Relaxed structures: LuAlSi

Films of LuAlSi were cut with (100) or (110) faces. Each has the bulk's composition, and bare surfaces. The in-plane lattice was held at the bulk's, and all atoms relaxed.

The (100) surface of LuAlSi (Cmcm), 7.9 Å film, relaxed in r2SCAN:
24
Lattice="9.9979 0 0 0 5.5781 0 0 0 18.9185" pbc="T T F"
Al 4.999 0 6.481
Si 0.932 1.395 6.502
Lu 8.084 1.395 6.502
Al 4.999 2.789 6.481
Lu 1.914 4.184 6.502
Si 9.066 4.184 6.502
Lu 2.985 1.395 8.434
Si 6.01 1.395 8.414
Si 3.988 4.184 8.414
Lu 7.013 4.184 8.434
Al 0 0 8.477
Al 0 2.789 8.477
Al 4.999 0 10.441
Al 4.999 2.789 10.441
Si 1.011 1.395 10.505
Lu 7.984 1.395 10.485
Lu 2.014 4.184 10.485
Si 8.987 4.184 10.505
Al 0 0 12.437
Lu 3.085 1.395 12.416
Si 5.931 1.395 12.416
Al 0 2.789 12.437
Si 4.067 4.184 12.416
Lu 6.913 4.184 12.416

The (100) surface of LuAlSi (Cmcm), 7.9 Å film, relaxed in PBEsol:
24
Lattice="9.8839 0 0 0 5.5504 0 0 0 18.9185" pbc="T T F"
Al 4.942 0 6.473
Si 0.92 1.388 6.494
Lu 7.97 1.388 6.505
Al 4.942 2.775 6.473
Lu 1.914 4.163 6.505
Si 8.964 4.163 6.494
Lu 2.947 1.388 8.439
Si 5.94 1.388 8.421
Si 3.944 4.163 8.421
Lu 6.937 4.163 8.439
Al 0 0 8.48
Al 0 2.775 8.48
Al 4.942 0 10.439
Al 4.942 2.775 10.439
Si 0.998 1.388 10.497
Lu 7.889 1.388 10.48
Lu 1.995 4.163 10.48
Si 8.886 4.163 10.497
Al 0 0 12.445
Lu 3.028 1.388 12.413
Si 5.862 1.388 12.424
Al 0 2.775 12.445
Si 4.022 4.163 12.424
Lu 6.856 4.163 12.413

The (110) surface of LuAlSi (Cmcm), 14.7 Å film, relaxed in r2SCAN:
24
Lattice="5.5781 0 0 0 5.3742 0 0 0 26.9067" pbc="T T F"
Si 1.395 5.185 6.486
Lu 4.184 4.413 6.884
Al 2.801 1.489 7.891
Al 5.567 1.489 7.891
Lu 1.395 4.078 9.112
Si 4.184 3.175 9.378
Si 1.395 1.305 10.125
Lu 4.184 0.426 10.54
Al 2.793 2.962 11.613
Al 5.574 2.962 11.613
Lu 1.395 0.148 12.736
Si 4.184 4.617 13.098
Si 1.395 2.769 13.809
Lu 4.184 1.864 14.171
Al 0.004 4.425 15.294
Al 2.785 4.425 15.294
Lu 1.395 1.587 16.367
Si 4.184 0.707 16.781
Si 1.395 4.212 17.529
Lu 4.184 3.308 17.795
Al 0.012 0.524 19.015
Al 2.777 0.524 19.015
Lu 1.395 2.974 20.023
Si 4.184 2.202 20.421

The (110) surface of LuAlSi (Cmcm), 14.7 Å film, relaxed in PBEsol:
24
Lattice="5.5504 0 0 0 5.3212 0 0 0 26.9067" pbc="T T F"
Si 1.388 5.063 6.504
Lu 4.163 4.324 6.909
Al 2.787 1.451 7.89
Al 5.539 1.451 7.89
Lu 1.388 4.012 9.125
Si 4.163 3.122 9.393
Si 1.388 1.27 10.129
Lu 4.163 0.401 10.544
Al 2.779 2.919 11.617
Al 5.547 2.919 11.617
Lu 1.388 0.145 12.733
Si 4.163 4.573 13.095
Si 1.388 2.74 13.812
Lu 4.163 1.847 14.174
Al 0.004 4.395 15.289
Al 2.771 4.395 15.289
Lu 1.388 1.591 16.363
Si 4.163 0.723 16.777
Si 1.388 4.192 17.514
Lu 4.163 3.302 17.782
Al 0.012 0.542 19.017
Al 2.763 0.542 19.017
Lu 1.388 2.99 19.998
Si 4.163 2.25 20.403
